Computed properties of PbGe4SiN8 (R3m)

PbGe4SiN8 was built from SnGe4SiN8 (R3m; itself made from Ge3N4 by substitution) by replacing Sn by Pb.

How was it computed?
We optimised the atoms and lattice with plane-wave r2SCAN in our DFT code, keeping the symmetry. We then ran G0W0@r2SCAN (VASP) on the result.

Computing times, on virtual CPUs of a shared AMD EPYC server
Method | k-points | One run
r2SCAN (our DFT code) | 5×5×5 | 32 s on 1 CPU
mBJ (VASP) | 5×5×5 | not given
SCAN+rVV10 (VASP) | 5×5×5 | not given
HSE06 (our DFT code) | 3×3×3 | 46 s on 1 CPU
HISS (our DFT code) | 3×3×3 | 59 s on 1 CPU
G0W0@r2SCAN (VASP) | 3×3×3 | not given
evGW@r2SCAN (VASP) | 2×2×2 | not given
One run is the wall time to compute the 14-atom cell from scratch, at fixed geometry with those k-points, plus any analysis of its bands, orbitals and charges, which differs between methods.

The G0W0@r2SCAN gap is rough, as its basis and k-mesh aren't fully converged. Spin-orbit coupling is left out of the properties listed below, though the crystal holds Pb. For the thermal conductivity, force constants were fitted to randomly displaced supercells, with k-meshes of their own, for the phonons' Boltzmann equation with three-phonon, four-phonon and isotope scattering. The crystal is perfect, ordered and at its 0 K volume, and conduction and scattering by electrons are left out. With r2SCAN or PBEsol, half of about 90 measured crystals came within a fifth and nine in ten within a factor of 2, not counting the softest and most anharmonic, for which no value is given. Heat that tunnels between modes is added, by Wigner's formula. A random alloy can conduct several times less than an ordered one, and tens of times less if its masses differ widely. A learned potential lacks long-range dipole forces, and is typically 10 to 25% from DFT.

Where are the atoms?
The crystal is trigonal, R3m (No. 160, hexagonal axes), with a = 5.893 Å, c = 14.657 Å. Its sites are N 3a (0, 0, 0.1186), 9b (0.0054, 0.5027, 0.1165), 9b (0.3412, 0.1706, 0.3023), 3a (0, 0, 0.6274); Si 3a (0, 0, 0.4943); Ge 9b (0.3325, 0.1663, 0.0415), 3a (0, 0, 0.2546); Pb 3a (0, 0, 0.8740).

What is known of its stability?
At 0 K, r2SCAN finds no imaginary vibration at the zone centre. In r2SCAN it is unstable against its elements.

What does the calculation predict?
Property | r2SCAN | G0W0@r2SCAN
Band gap (eV) | 1.22 | 2.05
Formation energy (eV/atom) | 0.131 | n/a
Volume per atom (Å³) | 10.50 | n/a
Mean lattice thermal conductivity at 300 K (W/(m K)) | 12.3 | n/a

In r2SCAN the gap is direct; the valence edge is mainly N p. In VASP, PBEsol gives a formation energy of 0.039 eV/atom (while in our DFT code it gives 0.082 eV/atom). evGW@r2SCAN tends to overestimate gaps. The self-consistent evGW@r2SCAN in the program VASP gives a band gap of 2.11 eV. The machine-learned potential PET-OMat-S disagrees on the mean lattice thermal conductivity at 300 K, giving 8.8 W/(m K). The hybrid HISS in our DFT code disagrees on the band gap, giving 2.57 eV.